Relaxed structures: AsTe

Shear strain was applied to AsTe between [001] and [110]. The strain is the decrease of the right angle between them, in hundredths of a radian. Only the atoms relaxed in the strained cells.

AsTe (Fm-3m), unstable to distortion according to a learned potential, relaxed in LDA (VASP):
{"group": "Fm-3m", "cell": {"a": 5.825}, "sites": [["As", "4a", 0, 0, 0], ["Te", "4b", 0, 0, 0.5]]}

AsTe (Fm-3m), +1.2% shear strain between [001] and [110], relaxed in r2SCAN (our DFT code):
{"group": "C2/m", "cell": {"a": 7.189, "b": 4.174, "c": 4.175, "beta": 124.81}, "sites": [["As", "2a", 0, 0, 0], ["Te", "2d", 0, 0.5, 0.5]]}

AsTe (Fm-3m), +1.2% shear strain between [001] and [110], relaxed in PBEsol (Quantum ESPRESSO):
{"group": "C2/m", "cell": {"a": 7.123, "b": 4.136, "c": 4.136, "beta": 124.81}, "sites": [["As", "2a", 0, 0, 0], ["Te", "2d", 0, 0.5, 0.5]]}

AsTe (Fm-3m), +1.2% shear strain between [001] and [110], relaxed in LDA (VASP):
{"group": "C2/m", "cell": {"a": 7.093, "b": 4.119, "c": 4.119, "beta": 124.81}, "sites": [["As", "2a", 0, 0, 0], ["Te", "2d", 0, 0.5, 0.5]]}

AsTe (Fm-3m), +1.2% shear strain between [001] and [110], relaxed in SCAN (GPAW):
{"group": "C2/m", "cell": {"a": 7.121, "b": 4.135, "c": 4.135, "beta": 124.81}, "sites": [["As", "2a", 0, 0, 0], ["Te", "2d", 0, 0.5, 0.5]]}

AsTe (Fm-3m), +1.2% shear strain between [001] and [110], relaxed in HSE06 (our DFT code):
{"group": "C2/m", "cell": {"a": 7.136, "b": 4.143, "c": 4.143, "beta": 124.81}, "sites": [["As", "2a", 0, 0, 0], ["Te", "2d", 0, 0.5, 0.5]]}

AsTe (Fm-3m), +2.4% shear strain between [001] and [110], relaxed in r2SCAN (our DFT code):
{"group": "C2/m", "cell": {"a": 7.149, "b": 4.174, "c": 4.175, "beta": 124.35}, "sites": [["As", "2a", 0, 0, 0], ["Te", "2d", 0, 0.5, 0.5]]}

AsTe (Fm-3m), +2.4% shear strain between [001] and [110], relaxed in PBEsol (Quantum ESPRESSO):
{"group": "C2/m", "cell": {"a": 7.083, "b": 4.136, "c": 4.136, "beta": 124.35}, "sites": [["As", "2a", 0, 0, 0], ["Te", "2d", 0, 0.5, 0.5]]}

AsTe (Fm-3m), +2.4% shear strain between [001] and [110], relaxed in LDA (VASP):
{"group": "C2/m", "cell": {"a": 7.053, "b": 4.119, "c": 4.119, "beta": 124.35}, "sites": [["As", "2a", 0, 0, 0], ["Te", "2d", 0, 0.5, 0.5]]}

AsTe (Fm-3m), +2.4% shear strain between [001] and [110], relaxed in SCAN (GPAW):
{"group": "C2/m", "cell": {"a": 7.081, "b": 4.135, "c": 4.135, "beta": 124.35}, "sites": [["As", "2a", 0, 0, 0], ["Te", "2d", 0, 0.5, 0.5]]}

AsTe (Fm-3m), +2.4% shear strain between [001] and [110], relaxed in HSE06 (our DFT code):
{"group": "C2/m", "cell": {"a": 7.095, "b": 4.143, "c": 4.144, "beta": 124.35}, "sites": [["As", "2a", 0, 0, 0], ["Te", "2d", 0, 0.5, 0.5]]}

AsTe (Fm-3m), +3.6% shear strain between [001] and [110], relaxed in r2SCAN (our DFT code):
{"group": "C2/m", "cell": {"a": 7.108, "b": 4.174, "c": 4.175, "beta": 123.88}, "sites": [["As", "2a", 0, 0, 0], ["Te", "2d", 0, 0.5, 0.5]]}

AsTe (Fm-3m), +3.6% shear strain between [001] and [110], relaxed in PBEsol (Quantum ESPRESSO):
{"group": "C2/m", "cell": {"a": 7.042, "b": 4.136, "c": 4.137, "beta": 123.88}, "sites": [["As", "2a", 0, 0, 0], ["Te", "2d", 0, 0.5, 0.5]]}

AsTe (Fm-3m), +3.6% shear strain between [001] and [110], relaxed in LDA (VASP):
{"group": "C2/m", "cell": {"a": 7.013, "b": 4.119, "c": 4.119, "beta": 123.88}, "sites": [["As", "2a", 0, 0, 0], ["Te", "2d", 0, 0.5, 0.5]]}

AsTe (Fm-3m), +3.6% shear strain between [001] and [110], relaxed in SCAN (GPAW):
{"group": "C2/m", "cell": {"a": 7.04, "b": 4.135, "c": 4.136, "beta": 123.88}, "sites": [["As", "2a", 0, 0, 0], ["Te", "2d", 0, 0.5, 0.5]]}

AsTe (Fm-3m), +3.6% shear strain between [001] and [110], relaxed in HSE06 (our DFT code):
{"group": "C2/m", "cell": {"a": 7.055, "b": 4.143, "c": 4.144, "beta": 123.88}, "sites": [["As", "2a", 0, 0, 0], ["Te", "2d", 0, 0.5, 0.5]]}
